Relaxed structures: Mg2STe

Biaxial strain was applied to Mg2STe in the (11-20) plane. Positive strain is tensile. Indices refer to the conventional cell of the ordered crystal (P3m1). The atoms and the rest of the lattice relaxed, so that the only stress is the imposed one.

Mg2STe (P3m1), -2.4% biaxial strain in the (11-20) plane, relaxed in PBE (VASP):
{"group": "Cm", "cell": {"a": 7.296, "b": 4.427, "c": 6.85, "beta": 90.0}, "sites": [["Mg", "2a", 0.1684, 0.5, 0.964], ["Mg", "2a", 0.5, 0.5, 0.531], ["S", "2a", 0.007, 0, 0.8863], ["Te", "2a", 0.158, 0.5, 0.3727]]}

Mg2STe (P3m1), -1.2% biaxial strain in the (11-20) plane, relaxed in PBE (VASP):
{"group": "Cm", "cell": {"a": 7.385, "b": 4.368, "c": 6.934, "beta": 90.0}, "sites": [["Mg", "2a", 0.0001, 0, 0.5316], ["Mg", "2a", 0.1674, 0.5, 0.9665], ["S", "2a", 0.0031, 0, 0.8842], ["Te", "2a", 0.1627, 0.5, 0.3717]]}

Mg2STe (P3m1), +1.2% biaxial strain in the (11-20) plane, relaxed in PBE (VASP):
{"group": "Cm", "cell": {"a": 7.565, "b": 4.269, "c": 7.103, "beta": 90.0}, "sites": [["Mg", "2a", 0.0002, 0, 0.4674], ["Mg", "2a", 0.334, 0, 0.0294], ["S", "2a", 0.0026, 0, 0.1195], ["Te", "2a", 0.33, 0, 0.6296]]}

Mg2STe (P3m1), +2.4% biaxial strain in the (11-20) plane, relaxed in PBE (VASP):
{"group": "Cm", "cell": {"a": 7.654, "b": 4.227, "c": 7.187, "beta": 90.0}, "sites": [["Mg", "2a", 0.0004, 0, 0.4671], ["Mg", "2a", 0.3346, 0, 0.0278], ["S", "2a", 0.0045, 0, 0.1211], ["Te", "2a", 0.3271, 0, 0.63]]}

Mg2STe (P3m1), +2.4% biaxial strain in the (11-20) plane, other dimensions held, relaxed in PBE (VASP):
{"group": "Cm", "cell": {"a": 7.654, "b": 4.316, "c": 7.187, "beta": 90.0}, "sites": [["Mg", "2a", 0.0002, 0, 0.4681], ["Mg", "2a", 0.3342, 0, 0.0285], ["S", "2a", 0.0023, 0, 0.1209], ["Te", "2a", 0.33, 0, 0.6285]]}
